Relaxed structures: Sr4Zn2N2AsP

In Sr4Zn2N2AsP, every Sr atom was replaced by Ca, Ba or Pb. Each began in the structure of Sr4Zn2N2AsP, and the atoms and the lattice relaxed within its symmetry.

Sr4Zn2N2AsP (Pm), relaxed in HSE06 (VASP):
{"group": "Pm", "cell": {"a": 6.883, "b": 3.989, "c": 8.544, "beta": 107.95}, "sites": [["As", "1a", 0.3185, 0, 0.6977], ["N", "1a", 0.1756, 0, 0.1738], ["N", "1b", 0.8275, 0.5, 0.8277], ["P", "1b", 0.6741, 0.5, 0.2994], ["Sr", "1a", 0.8002, 0, 0.0355], ["Sr", "1a", 0.8172, 0, 0.6213], ["Sr", "1b", 0.1794, 0.5, 0.3754], ["Sr", "1b", 0.2018, 0.5, 0.9677], ["Zn", "1a", 0.4704, 0, 0.2521], ["Zn", "1b", 0.5353, 0.5, 0.7495]]}

Sr4Zn2N2AsP (Pm), relaxed in PBEsol (Quantum ESPRESSO):
{"group": "Pm", "cell": {"a": 6.786, "b": 3.953, "c": 8.432, "beta": 107.86}, "sites": [["As", "1a", 0.3176, 0, 0.6968], ["N", "1a", 0.1742, 0, 0.1735], ["N", "1b", 0.8295, 0.5, 0.8282], ["P", "1b", 0.6737, 0.5, 0.3], ["Sr", "1a", 0.7976, 0, 0.0358], ["Sr", "1a", 0.8152, 0, 0.6194], ["Sr", "1b", 0.1811, 0.5, 0.3768], ["Sr", "1b", 0.2047, 0.5, 0.9676], ["Zn", "1a", 0.4705, 0, 0.2528], ["Zn", "1b", 0.5359, 0.5, 0.7492]]}

Ca4Zn2N2AsP (Pm), relaxed in PBEsol (Quantum ESPRESSO):
{"group": "Pm", "cell": {"a": 6.584, "b": 3.778, "c": 7.85, "beta": 107.2}, "sites": [["As", "1a", 0.3032, 0, 0.694], ["Ca", "1a", 0.8077, 0, 0.0362], ["Ca", "1a", 0.8235, 0, 0.6233], ["Ca", "1b", 0.1715, 0.5, 0.3728], ["Ca", "1b", 0.1946, 0.5, 0.9674], ["N", "1a", 0.1681, 0, 0.1728], ["N", "1b", 0.8356, 0.5, 0.8287], ["P", "1b", 0.6888, 0.5, 0.3029], ["Zn", "1a", 0.4721, 0, 0.2551], ["Zn", "1b", 0.5349, 0.5, 0.7467]]}

Ca4Zn2N2AsP (Pm), relaxed in r2SCAN (VASP):
{"group": "Pm", "cell": {"a": 6.641, "b": 3.81, "c": 7.967, "beta": 107.43}, "sites": [["As", "1a", 0.3047, 0, 0.6954], ["Ca", "1a", 0.8077, 0, 0.0354], ["Ca", "1a", 0.8228, 0, 0.624], ["Ca", "1b", 0.1726, 0.5, 0.3726], ["Ca", "1b", 0.1945, 0.5, 0.9681], ["N", "1a", 0.1705, 0, 0.1731], ["N", "1b", 0.8331, 0.5, 0.8284], ["P", "1b", 0.6876, 0.5, 0.3014], ["Zn", "1a", 0.4737, 0, 0.2538], ["Zn", "1b", 0.533, 0.5, 0.7477]]}

Ba4Zn2N2AsP (Pm), relaxed in PBEsol (Quantum ESPRESSO):
{"group": "Pm", "cell": {"a": 7.05, "b": 4.108, "c": 9.021, "beta": 108.2}, "sites": [["As", "1a", 0.3377, 0, 0.6954], ["Ba", "1a", 0.7904, 0, 0.0382], ["Ba", "1a", 0.8149, 0, 0.6167], ["Ba", "1b", 0.1815, 0.5, 0.3786], ["Ba", "1b", 0.2122, 0.5, 0.9647], ["N", "1a", 0.1776, 0, 0.1726], ["N", "1b", 0.8261, 0.5, 0.8294], ["P", "1b", 0.6534, 0.5, 0.3021], ["Zn", "1a", 0.4651, 0, 0.2534], ["Zn", "1b", 0.5411, 0.5, 0.7489]]}

Ba4Zn2N2AsP (Pm), relaxed in r2SCAN (VASP):
{"group": "Pm", "cell": {"a": 7.123, "b": 4.14, "c": 9.161, "beta": 108.44}, "sites": [["As", "1a", 0.3383, 0, 0.698], ["Ba", "1a", 0.7926, 0, 0.038], ["Ba", "1a", 0.8135, 0, 0.6183], ["Ba", "1b", 0.184, 0.5, 0.3778], ["Ba", "1b", 0.2098, 0.5, 0.965], ["N", "1a", 0.179, 0, 0.1734], ["N", "1b", 0.8242, 0.5, 0.8283], ["P", "1b", 0.6533, 0.5, 0.2996], ["Zn", "1a", 0.4656, 0, 0.2512], ["Zn", "1b", 0.5398, 0.5, 0.7504]]}

Pb4Zn2N2AsP (Pm), relaxed in PBEsol (Quantum ESPRESSO):
{"group": "Pm", "cell": {"a": 6.113, "b": 3.818, "c": 9.507, "beta": 100.54}, "sites": [["As", "1b", 0.7009, 0.5, 0.3804], ["N", "1a", 0.8491, 0, 0.0543], ["N", "1b", 0.1637, 0.5, 0.9419], ["P", "1a", 0.3071, 0, 0.6236], ["Pb", "1a", 0.2331, 0, 0.081], ["Pb", "1a", 0.7629, 0, 0.6054], ["Pb", "1b", 0.2071, 0.5, 0.4094], ["Pb", "1b", 0.7811, 0.5, 0.9153], ["Zn", "1a", 0.7217, 0, 0.2209], ["Zn", "1b", 0.2733, 0.5, 0.7679]]}

Pb4Zn2N2AsP (Pm), relaxed in r2SCAN (VASP):
{"group": "Pm", "cell": {"a": 6.345, "b": 3.849, "c": 9.569, "beta": 99.29}, "sites": [["As", "1b", 0.7286, 0.5, 0.386], ["N", "1a", 0.8665, 0, 0.0633], ["N", "1b", 0.1581, 0.5, 0.9357], ["P", "1a", 0.3024, 0, 0.6189], ["Pb", "1a", 0.2359, 0, 0.0727], ["Pb", "1a", 0.7339, 0, 0.6064], ["Pb", "1b", 0.1945, 0.5, 0.4062], ["Pb", "1b", 0.7927, 0.5, 0.9254], ["Zn", "1a", 0.731, 0, 0.2263], ["Zn", "1b", 0.2564, 0.5, 0.7591]]}

Ca4Zn2N2AsP (Pm), held on the lattice of Sr4Zn2N2AsP, relaxed in HSE06 (VASP):
{"group": "Pm", "cell": {"a": 6.883, "b": 3.989, "c": 8.545, "beta": 107.96}, "sites": [["As", "1a", 0.3108, 0, 0.6974], ["Ca", "1a", 0.8158, 0, 0.0354], ["Ca", "1a", 0.8229, 0, 0.6368], ["Ca", "1b", 0.1749, 0.5, 0.3619], ["Ca", "1b", 0.1864, 0.5, 0.9688], ["N", "1a", 0.1705, 0, 0.171], ["N", "1b", 0.8321, 0.5, 0.8304], ["P", "1b", 0.6805, 0.5, 0.2967], ["Zn", "1a", 0.4716, 0, 0.2471], ["Zn", "1b", 0.5345, 0.5, 0.7546]]}

Ca4Zn2N2AsP (Pm), held on the lattice of Sr4Zn2N2AsP, relaxed in PBEsol (Quantum ESPRESSO):
{"group": "Pm", "cell": {"a": 6.786, "b": 3.953, "c": 8.432, "beta": 107.86}, "sites": [["As", "1a", 0.3095, 0, 0.6962], ["Ca", "1a", 0.8138, 0, 0.0359], ["Ca", "1a", 0.8188, 0, 0.6347], ["Ca", "1b", 0.179, 0.5, 0.3634], ["Ca", "1b", 0.1888, 0.5, 0.9683], ["N", "1a", 0.1693, 0, 0.1709], ["N", "1b", 0.8338, 0.5, 0.8308], ["P", "1b", 0.6803, 0.5, 0.2977], ["Zn", "1a", 0.4717, 0, 0.2473], ["Zn", "1b", 0.5349, 0.5, 0.7548]]}

Ca4Zn2N2AsP (Pm), held on the lattice of Sr4Zn2N2AsP, relaxed in r2SCAN (VASP):
{"group": "Pm", "cell": {"a": 6.849, "b": 3.988, "c": 8.563, "beta": 108.05}, "sites": [["As", "1a", 0.3118, 0, 0.6978], ["Ca", "1a", 0.8129, 0, 0.0346], ["Ca", "1a", 0.8194, 0, 0.6361], ["Ca", "1b", 0.1789, 0.5, 0.3628], ["Ca", "1b", 0.1894, 0.5, 0.9698], ["N", "1a", 0.1708, 0, 0.1708], ["N", "1b", 0.832, 0.5, 0.8307], ["P", "1b", 0.6783, 0.5, 0.296], ["Zn", "1a", 0.4724, 0, 0.2467], ["Zn", "1b", 0.534, 0.5, 0.7547]]}
